Relaxed structures: Ta3W4

Shear strain was applied to Ta3W4 between [1-100] and [11-20]. The strain is the decrease of the right angle between them, in hundredths of a radian. Indices refer to the conventional cell of the ordered crystal (R3). On the cubic axes of the simpler crystal in which Ta and W aren't told apart, [11-20] is of the type <321> and [1-100] is of the type <541>. Only the atoms relaxed in the strained cells.

Ta3W4 (R3), +1.5% shear strain between [1-100] and [11-20], relaxed in PBE:
7
Lattice="0 0 2.8147 3.4364 -6.0043 0.9382 3.5269 6.0565 0.9382" pbc="T T T"
Ta 2.476 0.853 1.072
W 4.468 -0.843 2.003
W 0.002 -0.002 2.032
Ta 2.995 3.496 2.01
W 1.99 -1.701 2.942
Ta 5.019 1.759 2.951
W 3.94 -3.407 3.879

Ta3W4 (R3), +3% shear strain between [1-100] and [11-20], relaxed in PBE:
7
Lattice="0 0 2.8147 3.3912 -5.9782 0.9382 3.5721 6.0826 0.9382" pbc="T T T"
Ta 2.482 0.872 1.071
W 4.46 -0.809 2.003
W 0.004 -0.003 2.032
Ta 3.021 3.518 2.01
W 1.977 -1.685 2.943
Ta 5.032 1.797 2.952
W 3.913 -3.376 3.878

Ta3W4 (R3), +4.5% shear strain between [1-100] and [11-20], relaxed in PBE:
7
Lattice="0 0 2.8147 3.346 -5.952 0.9382 3.6173 6.1087 0.9382" pbc="T T T"
Ta 2.488 0.891 1.07
W 4.453 -0.775 2.003
W 0.006 -0.004 2.032
Ta 3.048 3.54 2.009
W 1.963 -1.67 2.943
Ta 5.045 1.834 2.953
W 3.887 -3.346 3.877
